Relaxed structures: CaCeRu2O6

In CaCeRu2O6 at 2 GPa, every Ca atom was replaced by Mg or Cd. Each began in the structure of CaCeRu2O6, and the atoms and the lattice relaxed at 2 GPa within its symmetry.

MgCeRu2O6 (R32), at 2 GPa, spin-polarized, relaxed in PBEsol (VASP):
{"group": "R32", "cell": {"a": 5.485, "c": 12.482}, "sites": [["Ce", "3a", 0, 0, 0], ["Mg", "3b", 0, 0, 0.5], ["O", "9d", 0, 0.3953, 0], ["O", "9e", 0, 0.6315, 0.5], ["Ru", "6c", 0, 0, 0.2494]]}

CdCeRu2O6 (R32), at 2 GPa, spin-polarized, relaxed in PBEsol (VASP):
{"group": "R32", "cell": {"a": 5.594, "c": 12.403}, "sites": [["Cd", "3b", 0, 0, 0.5], ["Ce", "3a", 0, 0, 0], ["O", "9d", 0, 0.3948, 0], ["O", "9e", 0, 0.6069, 0.5], ["Ru", "6c", 0, 0, 0.2516]]}
